Relaxed structures: Sc6PdSi2

In Sc6PdSi2, one Si atom in 6 was replaced by Ge, As or Bi. All runs used one cell of 27 atoms, in which the atoms and the lattice relaxed.

Sc6PdSi2 (P31m), relaxed in HSE03 (doubtful: the cell's symmetry or starting geometry may have kept it from a lower structure):
{"group": "P31m", "cell": {"a": 7.356, "c": 3.955}, "sites": [["Pd", "1a", 0, 0, 0.9999], ["Sc", "3c", 0, 0.4025, 0], ["Sc", "3c", 0, 0.7384, 0.5], ["Si", "2b", "1/3", "2/3", 0.5001]]}

Sc6PdSi2 (P31m), relaxed in HSE06 (doubtful: the cell's symmetry or starting geometry may have kept it from a lower structure):
{"group": "P31m", "cell": {"a": 7.35, "c": 3.959}, "sites": [["Pd", "1a", 0, 0, 0.0001], ["Sc", "3c", 0, 0.4015, 0], ["Sc", "3c", 0, 0.7383, 0.5001], ["Si", "2b", "1/3", "2/3", 0.4997]]}

Ge substituting for Si in Sc6PdSi2 (P31m), 1 in 6, relaxed in r2SCAN (doubtful: the cells may differ in a second way, such as a distortion that only some of them made, so their differences needn't come from the stated change):
{"group": "R3", "cell": {"a": 12.724, "c": 11.845}, "sites": [["Ge", "3a", 0, 0, 0.1755], ["Pd", "9b", 0.0092, 0.3151, 0.9995], ["Sc", "9b", 0.0846, 0.5038, 0.1686], ["Sc", "9b", 0.0858, 0.5071, 0.486], ["Sc", "9b", 0.0862, 0.2451, 0.1795], ["Sc", "9b", 0.1897, 0.1369, 0.9958], ["Sc", "9b", 0.1964, 0.7332, 0.0078], ["Sc", "9b", 0.1967, 0.7302, 0.33], ["Si", "3a", 0, 0, 0.5028], ["Si", "3a", 0, 0, 0.8207], ["Si", "9b", 0.0002, 0.6662, 0.8331]]}

Ge substituting for Si in Sc6PdSi2 (P31m), 1 in 6, relaxed in PBEsol (doubtful: the cells may differ in a second way, such as a distortion that only some of them made, so their differences needn't come from the stated change):
{"group": "R3", "cell": {"a": 12.617, "c": 11.665}, "sites": [["Ge", "3a", 0, 0, 0.1772], ["Pd", "9b", 0.0082, 0.317, 0.9997], ["Sc", "9b", 0.0843, 0.5032, 0.1677], ["Sc", "9b", 0.0861, 0.5073, 0.4865], ["Sc", "9b", 0.0862, 0.2454, 0.1797], ["Sc", "9b", 0.1891, 0.1363, 0.9962], ["Sc", "9b", 0.1949, 0.7325, 0.0072], ["Sc", "9b", 0.1963, 0.7289, 0.3299], ["Si", "3a", 0, 0, 0.5013], ["Si", "3a", 0, 0, 0.821], ["Si", "9b", 0.0001, 0.6664, 0.8333]]}

Ge substituting for Si in Sc6PdSi2 (P31m), 1 in 6, relaxed in HSE03 (doubtful: the cells may differ in a second way, such as a distortion that only some of them made, so their differences needn't come from the stated change):
{"group": "R3", "cell": {"a": 12.753, "c": 11.847}, "sites": [["Ge", "3a", 0, 0, 0.509], ["Pd", "9b", 0.0097, 0.3145, 0.3327], ["Sc", "9b", 0.0848, 0.5043, 0.5021], ["Sc", "9b", 0.0851, 0.5074, 0.819], ["Sc", "9b", 0.0855, 0.2448, 0.5127], ["Sc", "9b", 0.1896, 0.1363, 0.3292], ["Sc", "9b", 0.1964, 0.7334, 0.3409], ["Sc", "9b", 0.1968, 0.732, 0.6636], ["Si", "3a", 0, 0, 0.1518], ["Si", "3a", 0, 0, 0.8381], ["Si", "9b", 0.0013, 0.6677, 0.5002]]}

Ge substituting for Si in Sc6PdSi2 (P31m), 1 in 6, relaxed in HSE06 (doubtful: the cells may differ in a second way, such as a distortion that only some of them made, so their differences needn't come from the stated change):
{"group": "R3", "cell": {"a": 12.748, "c": 11.833}, "sites": [["Ge", "3a", 0, 0, 0.1758], ["Pd", "9b", 0.0103, 0.3131, 0.9992], ["Sc", "9b", 0.0847, 0.5043, 0.169], ["Sc", "9b", 0.0848, 0.5074, 0.4845], ["Sc", "9b", 0.085, 0.2446, 0.1801], ["Sc", "9b", 0.1885, 0.1362, 0.9958], ["Sc", "9b", 0.1965, 0.7335, 0.0076], ["Sc", "9b", 0.1968, 0.7328, 0.3305], ["Si", "3a", 0, 0, 0.5058], ["Si", "3a", 0, 0, 0.8172], ["Si", "9b", 0.0016, 0.6679, 0.1671]]}

As substituting for Si in Sc6PdSi2 (P31m), 1 in 6, relaxed in r2SCAN (doubtful: the cells may differ in a second way, such as a distortion that only some of them made, so their differences needn't come from the stated change):
{"group": "R3", "cell": {"a": 12.73, "c": 11.796}, "sites": [["As", "3a", 0, 0, 0.1689], ["Pd", "9b", 0.0106, 0.3155, 0.6661], ["Sc", "9b", 0.0829, 0.5014, 0.8359], ["Sc", "9b", 0.0855, 0.5082, 0.1517], ["Sc", "9b", 0.086, 0.2445, 0.8464], ["Sc", "9b", 0.1886, 0.1358, 0.663], ["Sc", "9b", 0.1963, 0.7326, 0.6729], ["Sc", "9b", 0.1965, 0.7308, 0.9973], ["Si", "3a", 0, 0, 0.4868], ["Si", "3a", 0, 0, 0.8438], ["Si", "9b", 0.0019, 0.6668, 0.8333]]}

As substituting for Si in Sc6PdSi2 (P31m), 1 in 6, relaxed in PBEsol (doubtful: the cells may differ in a second way, such as a distortion that only some of them made, so their differences needn't come from the stated change):
{"group": "R3", "cell": {"a": 12.621, "c": 11.615}, "sites": [["As", "3a", 0, 0, 0.1677], ["Pd", "9b", 0.0092, 0.3172, 0.6663], ["Sc", "9b", 0.0822, 0.5005, 0.8349], ["Sc", "9b", 0.0856, 0.5084, 0.1523], ["Sc", "9b", 0.0859, 0.2445, 0.8466], ["Sc", "9b", 0.1877, 0.1352, 0.6636], ["Sc", "9b", 0.1953, 0.7317, 0.6728], ["Sc", "9b", 0.1965, 0.7295, 0.9967], ["Si", "3a", 0, 0, 0.4875], ["Si", "3a", 0, 0, 0.8451], ["Si", "9b", 0.0001, 0.6684, 0.1668]]}

As substituting for Si in Sc6PdSi2 (P31m), 1 in 6, relaxed in HSE03 (doubtful: the cells may differ in a second way, such as a distortion that only some of them made, so their differences needn't come from the stated change):
{"group": "R3", "cell": {"a": 12.752, "c": 11.801}, "sites": [["As", "3a", 0, 0, 0.1704], ["Pd", "9b", 0.0115, 0.3146, 0.6659], ["Sc", "9b", 0.083, 0.502, 0.8363], ["Sc", "9b", 0.0849, 0.5083, 0.1511], ["Sc", "9b", 0.0852, 0.2442, 0.8466], ["Sc", "9b", 0.1883, 0.1353, 0.6633], ["Sc", "9b", 0.1962, 0.7329, 0.6725], ["Sc", "9b", 0.1964, 0.7323, 0.9977], ["Si", "3a", 0, 0, 0.4843], ["Si", "3a", 0, 0, 0.8442], ["Si", "9b", 0.0025, 0.6671, 0.8337]]}

As substituting for Si in Sc6PdSi2 (P31m), 1 in 6, relaxed in HSE06 (doubtful: the cells may differ in a second way, such as a distortion that only some of them made, so their differences needn't come from the stated change):
{"group": "R3", "cell": {"a": 12.748, "c": 11.794}, "sites": [["As", "3a", 0, 0, 0.1709], ["Pd", "9b", 0.012, 0.3134, 0.6659], ["Sc", "9b", 0.0829, 0.5021, 0.8365], ["Sc", "9b", 0.0844, 0.5084, 0.1504], ["Sc", "9b", 0.0847, 0.2441, 0.8471], ["Sc", "9b", 0.1876, 0.1353, 0.6635], ["Sc", "9b", 0.1964, 0.7328, 0.6724], ["Sc", "9b", 0.1966, 0.7332, 0.9977], ["Si", "3a", 0, 0, 0.483], ["Si", "3a", 0, 0, 0.8444], ["Si", "9b", 0.0029, 0.6672, 0.8338]]}

Bi substituting for Si in Sc6PdSi2 (P31m), 1 in 6, relaxed in r2SCAN (doubtful: the cells may differ in a second way, such as a distortion that only some of them made, so their differences needn't come from the stated change):
{"group": "R3", "cell": {"a": 12.871, "c": 11.798}, "sites": [["Bi", "3a", 0, 0, 0.1664], ["Pd", "9b", 0.0133, 0.3133, 0.6667], ["Sc", "9b", 0.0724, 0.4945, 0.8357], ["Sc", "9b", 0.0836, 0.2423, 0.8493], ["Sc", "9b", 0.0855, 0.5083, 0.1482], ["Sc", "9b", 0.1849, 0.1343, 0.6621], ["Sc", "9b", 0.1864, 0.734, 0.6697], ["Sc", "9b", 0.1898, 0.7319, 0.0015], ["Si", "3a", 0, 0, 0.485], ["Si", "3a", 0, 0, 0.8446], ["Si", "9b", 0.0022, 0.6682, 0.8348]]}

Bi substituting for Si in Sc6PdSi2 (P31m), 1 in 6, relaxed in PBEsol (doubtful: the cells may differ in a second way, such as a distortion that only some of them made, so their differences needn't come from the stated change):
{"group": "R3", "cell": {"a": 12.766, "c": 11.602}, "sites": [["Bi", "3a", 0, 0, 0.1647], ["Pd", "9b", 0.0131, 0.3132, 0.6667], ["Sc", "9b", 0.0716, 0.4931, 0.8353], ["Sc", "9b", 0.0835, 0.2425, 0.851], ["Sc", "9b", 0.0853, 0.5087, 0.147], ["Sc", "9b", 0.1828, 0.1341, 0.6629], ["Sc", "9b", 0.1855, 0.7339, 0.6698], ["Sc", "9b", 0.1902, 0.7308, 0.0006], ["Si", "3a", 0, 0, 0.484], ["Si", "3a", 0, 0, 0.8475], ["Si", "9b", 0.0021, 0.6673, 0.8347]]}

Bi substituting for Si in Sc6PdSi2 (P31m), 1 in 6, relaxed in HSE03 (doubtful: the cells may differ in a second way, such as a distortion that only some of them made, so their differences needn't come from the stated change):
{"group": "R3", "cell": {"a": 12.891, "c": 11.802}, "sites": [["Bi", "3a", 0, 0, 0.1673], ["Pd", "9b", 0.0136, 0.3128, 0.6666], ["Sc", "9b", 0.0729, 0.4957, 0.836], ["Sc", "9b", 0.0828, 0.2419, 0.8492], ["Sc", "9b", 0.0852, 0.5084, 0.1481], ["Sc", "9b", 0.185, 0.1337, 0.6624], ["Sc", "9b", 0.1856, 0.734, 0.6696], ["Sc", "9b", 0.1896, 0.7332, 0.0015], ["Si", "3a", 0, 0, 0.4824], ["Si", "3a", 0, 0, 0.8447], ["Si", "9b", 0.0025, 0.6685, 0.8352]]}

Bi substituting for Si in Sc6PdSi2 (P31m), 1 in 6, relaxed in HSE06 (doubtful: the cells may differ in a second way, such as a distortion that only some of them made, so their differences needn't come from the stated change):
{"group": "R3", "cell": {"a": 12.882, "c": 11.802}, "sites": [["Bi", "3a", 0, 0, 0.5011], ["Pd", "9b", 0.0138, 0.3117, 0.9999], ["Sc", "9b", 0.073, 0.4961, 0.1696], ["Sc", "9b", 0.0824, 0.2419, 0.183], ["Sc", "9b", 0.0847, 0.5085, 0.481], ["Sc", "9b", 0.1847, 0.1338, 0.9959], ["Sc", "9b", 0.1855, 0.7338, 0.0028], ["Sc", "9b", 0.1899, 0.7341, 0.3349], ["Si", "3a", 0, 0, 0.1779], ["Si", "3a", 0, 0, 0.8142], ["Si", "9b", 0.0028, 0.6688, 0.1686]]}
